Relaxed structures: GaAl2N3

One point defect at a time was put into GaAl2N3: N vacancy (site 3 of 6); N vacancy (site 4 of 6). The perfect cell has 48 atoms. Its lattice was held, and the atoms relaxed.

A neutral N vacancy (site 3 of 6) in GaAl2N3 (P3m1), 48-atom cell, spin-polarized, relaxed in PBE (VASP):
{"group": "P3m1", "cell": {"a": 6.314, "c": 15.303}, "sites": [["Al", "1b", "1/3", "2/3", 0.1697], ["Al", "1b", "1/3", "2/3", 0.4957], ["Al", "1b", "1/3", "2/3", 0.8333], ["Al", "1c", "2/3", "1/3", 0.3336], ["Al", "3d", 0.1666, 0.3333, 0.3333], ["Al", "3d", 0.3331, 0.1666, 0.8321], ["Al", "3d", 0.3333, 0.1667, 0.1698], ["Al", "3d", 0.335, 0.1675, 0.4982], ["Ga", "1c", "2/3", "1/3", 0.0016], ["Ga", "1c", "2/3", "1/3", 0.6661], ["Ga", "3d", 0.1665, 0.333, 0.0017], ["Ga", "3d", 0.1746, 0.3491, 0.6636], ["N", "1b", "1/3", "2/3", 0.2952], ["N", "1b", "1/3", "2/3", 0.9584], ["N", "1c", "2/3", "1/3", 0.1321], ["N", "1c", "2/3", "1/3", 0.458], ["N", "1c", "2/3", "1/3", 0.7954], ["N", "3d", 0.1666, 0.3333, 0.1322], ["N", "3d", 0.1669, 0.3338, 0.4591], ["N", "3d", 0.1672, 0.3344, 0.7952], ["N", "3d", 0.3331, 0.1666, 0.2951], ["N", "3d", 0.3333, 0.1667, 0.9577], ["N", "3d", 0.3334, 0.1667, 0.6219]]}

A neutral N vacancy (site 4 of 6) in GaAl2N3 (P3m1), 48-atom cell, spin-polarized, relaxed in PBE (VASP):
{"group": "P3m1", "cell": {"a": 6.314, "c": 15.303}, "sites": [["Al", "1a", 0, 0, 0.3382], ["Al", "1c", "2/3", "1/3", 0.1699], ["Al", "1c", "2/3", "1/3", 0.4969], ["Al", "1c", "2/3", "1/3", 0.833], ["Al", "3d", 0.1662, 0.3325, 0.1704], ["Al", "3d", 0.1663, 0.3325, 0.4952], ["Al", "3d", 0.1668, 0.3335, 0.8331], ["Al", "3d", 0.5006, 0.0013, 0.3335], ["Ga", "1a", 0, 0, 0.0021], ["Ga", "1a", 0, 0, 0.6653], ["Ga", "3d", 0.0001, 0.5001, 0.0023], ["Ga", "3d", 0.5001, 0.0002, 0.665], ["N", "1a", 0, 0, 0.1321], ["N", "1a", 0, 0, 0.795], ["N", "1c", "2/3", "1/3", 0.2945], ["N", "1c", "2/3", "1/3", 0.6213], ["N", "1c", "2/3", "1/3", 0.958], ["N", "3d", 0.0001, 0.5001, 0.7949], ["N", "3d", 0.0003, 0.5001, 0.1325], ["N", "3d", 0.1661, 0.3321, 0.62], ["N", "3d", 0.1662, 0.3324, 0.2959], ["N", "3d", 0.1667, 0.3334, 0.9579], ["N", "3d", 0.5008, 0.0015, 0.4577]]}
